Relaxed structures: Ni

The outermost plane of Ni on both faces of a (111) film of Ni was replaced by Fe, Cu or Pd. The film has 6 atoms in its cell. They relaxed, at the in-plane lattice that an earlier step gave it.

A (111) film of Ni, about 12 Å thick, spin-polarized, relaxed in PBE (VASP):
6
Lattice="2.4875 0 0 -1.2437 2.1542 0 0 0 23.1576" pbc="T T F"
Ni 0 1.436 6.533
Ni 1.244 0.718 8.534
Ni 0 0 10.563
Ni 0 1.436 12.595
Ni 1.244 0.718 14.623
Ni 0 0 16.625

A (111) film of Ni, about 12 Å thick, with Fe for the outermost Ni, spin-polarized, relaxed in PBE (VASP):
6
Lattice="2.4875 0 0 -1.2437 2.1542 0 0 0 23.0927" pbc="T T F"
Fe 0 1.436 6.431
Ni 1.244 0.718 8.469
Ni 0 0 10.53
Ni 0 1.436 12.563
Ni 1.244 0.718 14.624
Fe 0 0 16.662

A (111) film of Ni, about 12 Å thick, with Cu for the outermost Ni, spin-polarized, relaxed in PBE (VASP):
6
Lattice="2.4875 0 0 -1.2437 2.1542 0 0 0 23.0927" pbc="T T F"
Cu 0 1.436 6.427
Ni 1.244 0.718 8.508
Ni 0 0 10.534
Ni 0 1.436 12.558
Ni 1.244 0.718 14.585
Cu 0 0 16.666

A (111) film of Ni, about 12 Å thick, with Pd for the outermost Ni, spin-polarized, relaxed in PBE (VASP):
6
Lattice="2.4875 0 0 -1.2437 2.1542 0 0 0 23.0927" pbc="T T F"
Pd 0 1.436 6.266
Ni 1.244 0.718 8.519
Ni 0 0 10.53
Ni 0 1.436 12.562
Ni 1.244 0.718 14.574
Pd 0 0 16.826
